Crystal record: BaSrSbBr (R3m)

BaSrSbBr was modelled from BaSrSbI (R3m) by replacing I by Br.

We optimised the atoms and lattice with plane-wave HSE06 in our DFT code, keeping the symmetry. For comparison we relaxed it with r2SCAN (our DFT code) and r2SCAN+rVV10+SOC (our DFT code).

Computing times, on virtual CPUs of a shared AMD EPYC server
Method | k-points | One run
HSE06 (our DFT code) | 7×7×7 | 89 s on 4 CPUs
r2SCAN (our DFT code) | 7×7×7 | 86 s on 1 CPU
TASK (GPAW) | 7×7×7 | not given
r2SCAN+rVV10+SOC (our DFT code) | 7×7×7 | 1.7 min on 1 CPU
DSH (our DFT code) | 4×4×4 | 86 s on 1 CPU
RPA@r2SCAN (VASP) | n/a | not given
One run is the wall time to compute the 4-atom cell from scratch, at fixed geometry with those k-points, plus any analysis of its bands, orbitals and charges, which differs between methods. One run of DSH (our DFT code) leaves out the run for its permittivity. The RPA's time for a cell covers about twenty starts of its program, on the primitive cell and several k-meshes, which count as one run.

The formation energy's elemental references include the Br2 molecule.

Property | HSE06 | r2SCAN | r2SCAN+rVV10+SOC
Band gap (eV) | 1.70 | 1.34 | 1.05
Formation energy (eV/atom) | −1.686 | −1.797 | −1.822
Volume per atom (Å³) | 40.16 | 39.91 | 38.81
Bulk modulus (GPa) | 22 | 23 | n/a
Harmonic-mean electron mass (m_e) | n/a | 0.433 | 0.408
Harmonic-mean hole mass (m_e) | n/a | 0.65 | 0.54

In HSE06 the gap is indirect. TASK in the program GPAW disagrees on the band gap, giving 2.28 eV. PBEsol+D3(BJ) in the program Quantum ESPRESSO disagrees on the volume per atom, giving 35.72 Å³.

At 0 K, PBEsol in our DFT code finds no imaginary vibration at the zone centre. The RPA's numerical error is about 5 meV per atom in a crystal with a clear gap and 15 in one without, or at times three times that, so it doesn't resolve smaller differences. In RPA@r2SCAN (VASP), at the HSE06 geometry, this crystal's formation energy from the elements is −1.742 eV/atom.

data_BaSrSbBr
_symmetry_space_group_name_H-M 'R3m'
_symmetry_Int_Tables_number 160
_cell_length_a 4.911
_cell_length_b 4.911
_cell_length_c 23.076
_cell_angle_alpha 90
_cell_angle_beta 90
_cell_angle_gamma 120
loop_
_atom_site_label
_atom_site_fract_x
_atom_site_fract_y
_atom_site_fract_z
Sr1 0 0 0.4794
Sb1 0 0 0.7424
Br1 0 0 0.2354
Ba1 0 0 0.9953

Ba has 3 Br at 3.56 and 3 Sb at 3.39 Å; Sr has 3 Br at 3.51 and 3 Sb at 3.27 Å.